Relaxed structures: CdHg2SeTe2

One point defect at a time was put into CdHg2SeTe2: Te-on-Se antisite; Cd vacancy; Se-on-Te antisite (next to 1 Cd and 3 Hg). The perfect cell has 24 atoms. Its lattice was held, and the atoms relaxed.

CdHg2SeTe2 (P3m1), relaxed in r2SCAN+D3(BJ)-ATM (our DFT code):
{"group": "P3m1", "cell": {"a": 4.53, "c": 11.081}, "sites": [["Cd", "1a", 0, 0, 0.6521], ["Hg", "1b", "1/3", "2/3", 0.346], ["Hg", "1c", "2/3", "1/3", 0.0008], ["Se", "1b", "1/3", "2/3", 0.5878], ["Te", "1a", 0, 0, 0.9085], ["Te", "1c", "2/3", "1/3", 0.2548]]}

A neutral Te-on-Se antisite in CdHg2SeTe2 (P3m1), 24-atom cell, relaxed in r2SCAN (our DFT code):
{"group": "P3m1", "cell": {"a": 9.102, "c": 11.132}, "sites": [["Cd", "1b", "1/3", "2/3", 0.6532], ["Cd", "3d", 0.3478, 0.1739, 0.6563], ["Hg", "1a", 0, 0, 0.3354], ["Hg", "1c", "2/3", "1/3", 0.013], ["Hg", "3d", 0.004, 0.502, 0.3453], ["Hg", "3d", 0.1665, 0.3329, 0.9963], ["Se", "3d", 0.0015, 0.5007, 0.5869], ["Te", "1a", 0, 0, 0.5876], ["Te", "1b", "1/3", "2/3", 0.9069], ["Te", "1c", "2/3", "1/3", 0.2633], ["Te", "3d", 0.1677, 0.3353, 0.2505], ["Te", "3d", 0.3387, 0.1693, 0.9117]]}

A neutral Te-on-Se antisite in CdHg2SeTe2 (P3m1), 24-atom cell, relaxed in PBE (VASP):
{"group": "P3m1", "cell": {"a": 9.211, "c": 11.269}, "sites": [["Cd", "1c", "2/3", "1/3", 0.6542], ["Cd", "3d", 0.1599, 0.3198, 0.6571], ["Hg", "1a", 0, 0, 0.0096], ["Hg", "1b", "1/3", "2/3", 0.3352], ["Hg", "3d", 0.3359, 0.1679, 0.3451], ["Hg", "3d", 0.5, 0, 0.9971], ["Se", "3d", 0.3344, 0.1672, 0.5867], ["Te", "1a", 0, 0, 0.2607], ["Te", "1b", "1/3", "2/3", 0.5871], ["Te", "1c", "2/3", "1/3", 0.9074], ["Te", "3d", 0.1646, 0.3292, 0.9117], ["Te", "3d", 0.5011, 0.0022, 0.2509]]}

A neutral Te-on-Se antisite in CdHg2SeTe2 (P3m1), 24-atom cell, relaxed in r2SCAN+D3(BJ)-ATM (our DFT code):
{"group": "P3m1", "cell": {"a": 9.059, "c": 11.081}, "sites": [["Cd", "1b", "1/3", "2/3", 0.6534], ["Cd", "3d", 0.3484, 0.1742, 0.6559], ["Hg", "1a", 0, 0, 0.3366], ["Hg", "1c", "2/3", "1/3", 0.0153], ["Hg", "3d", 0.0053, 0.5027, 0.3452], ["Hg", "3d", 0.1661, 0.3322, 0.9955], ["Se", "3d", 0.0019, 0.501, 0.5868], ["Te", "1a", 0, 0, 0.5887], ["Te", "1b", "1/3", "2/3", 0.907], ["Te", "1c", "2/3", "1/3", 0.265], ["Te", "3d", 0.1674, 0.3348, 0.2499], ["Te", "3d", 0.3397, 0.1698, 0.9114]]}

A neutral Cd vacancy in CdHg2SeTe2 (P3m1), 24-atom cell, relaxed in r2SCAN (our DFT code):
{"group": "P3m1", "cell": {"a": 9.102, "c": 11.132}, "sites": [["Cd", "3d", 0.0127, 0.5064, 0.6442], ["Hg", "1b", "1/3", "2/3", 0.9852], ["Hg", "1c", "2/3", "1/3", 0.3481], ["Hg", "3d", 0.172, 0.344, 0.3615], ["Hg", "3d", 0.3114, 0.1557, 0.0028], ["Se", "1c", "2/3", "1/3", 0.5874], ["Se", "3d", 0.164, 0.3279, 0.5933], ["Te", "1a", 0, 0, 0.8826], ["Te", "1b", "1/3", "2/3", 0.2455], ["Te", "3d", 0.3284, 0.1642, 0.2554], ["Te", "3d", 0.5038, 0.0076, 0.9087]]}

A neutral Cd vacancy in CdHg2SeTe2 (P3m1), 24-atom cell, relaxed in PBE (VASP):
{"group": "P3m1", "cell": {"a": 9.211, "c": 11.269}, "sites": [["Cd", "3d", 0.0143, 0.5071, 0.6449], ["Hg", "1b", "1/3", "2/3", 0.9899], ["Hg", "1c", "2/3", "1/3", 0.3501], ["Hg", "3d", 0.1704, 0.3408, 0.3602], ["Hg", "3d", 0.3139, 0.157, 0.0015], ["Se", "1c", "2/3", "1/3", 0.5888], ["Se", "3d", 0.1642, 0.3284, 0.5924], ["Te", "1a", 0, 0, 0.8848], ["Te", "1b", "1/3", "2/3", 0.2476], ["Te", "3d", 0.3296, 0.1648, 0.2546], ["Te", "3d", 0.5029, 0.0059, 0.9084]]}

A neutral Cd vacancy in CdHg2SeTe2 (P3m1), 24-atom cell, relaxed in r2SCAN+D3(BJ)-ATM (our DFT code):
{"group": "P3m1", "cell": {"a": 9.059, "c": 11.081}, "sites": [["Cd", "3d", 0.0127, 0.5063, 0.6443], ["Hg", "1b", "1/3", "2/3", 0.9848], ["Hg", "1c", "2/3", "1/3", 0.3468], ["Hg", "3d", 0.172, 0.344, 0.3626], ["Hg", "3d", 0.3097, 0.1548, 0.0023], ["Se", "1c", "2/3", "1/3", 0.587], ["Se", "3d", 0.1627, 0.3254, 0.5948], ["Te", "1a", 0, 0, 0.8787], ["Te", "1b", "1/3", "2/3", 0.2459], ["Te", "3d", 0.3275, 0.1638, 0.2551], ["Te", "3d", 0.504, 0.0081, 0.9088]]}

A neutral Se-on-Te antisite (next to 1 Cd and 3 Hg) in CdHg2SeTe2 (P3m1), 24-atom cell, relaxed in r2SCAN (our DFT code):
{"group": "P3m1", "cell": {"a": 9.102, "c": 11.132}, "sites": [["Cd", "1a", 0, 0, 0.6664], ["Cd", "3d", 0.5005, 0.001, 0.6522], ["Hg", "1b", "1/3", "2/3", 0.0042], ["Hg", "1c", "2/3", "1/3", 0.3378], ["Hg", "3d", 0.1654, 0.3308, 0.349], ["Hg", "3d", 0.3226, 0.1613, 0.9948], ["Se", "1a", 0, 0, 0.9095], ["Se", "1c", "2/3", "1/3", 0.5822], ["Se", "3d", 0.1653, 0.3305, 0.5908], ["Te", "1b", "1/3", "2/3", 0.259], ["Te", "3d", 0.0005, 0.5002, 0.909], ["Te", "3d", 0.33, 0.165, 0.2512]]}

A neutral Se-on-Te antisite (next to 1 Cd and 3 Hg) in CdHg2SeTe2 (P3m1), 24-atom cell, relaxed in PBE (VASP):
{"group": "P3m1", "cell": {"a": 9.211, "c": 11.269}, "sites": [["Cd", "1a", 0, 0, 0.6666], ["Cd", "3d", 0.5004, 0.0008, 0.6533], ["Hg", "1b", "1/3", "2/3", 0.0029], ["Hg", "1c", "2/3", "1/3", 0.3386], ["Hg", "3d", 0.1656, 0.3312, 0.3481], ["Hg", "3d", 0.3229, 0.1615, 0.9952], ["Se", "1a", 0, 0, 0.9097], ["Se", "1c", "2/3", "1/3", 0.5826], ["Se", "3d", 0.1654, 0.3308, 0.5901], ["Te", "1b", "1/3", "2/3", 0.2578], ["Te", "3d", 0.0002, 0.5001, 0.9092], ["Te", "3d", 0.3303, 0.1652, 0.2513]]}

A neutral Se-on-Te antisite (next to 1 Cd and 3 Hg) in CdHg2SeTe2 (P3m1), 24-atom cell, relaxed in r2SCAN+D3(BJ)-ATM (our DFT code):
{"group": "P3m1", "cell": {"a": 9.059, "c": 11.081}, "sites": [["Cd", "1a", 0, 0, 0.6665], ["Cd", "3d", 0.5006, 0.0012, 0.652], ["Hg", "1b", "1/3", "2/3", 0.0047], ["Hg", "1c", "2/3", "1/3", 0.3375], ["Hg", "3d", 0.1653, 0.3306, 0.3493], ["Hg", "3d", 0.3226, 0.1613, 0.9947], ["Se", "1a", 0, 0, 0.9094], ["Se", "1c", "2/3", "1/3", 0.582], ["Se", "3d", 0.1652, 0.3304, 0.5912], ["Te", "1b", "1/3", "2/3", 0.2593], ["Te", "3d", 0.0006, 0.5003, 0.9088], ["Te", "3d", 0.3299, 0.165, 0.251]]}
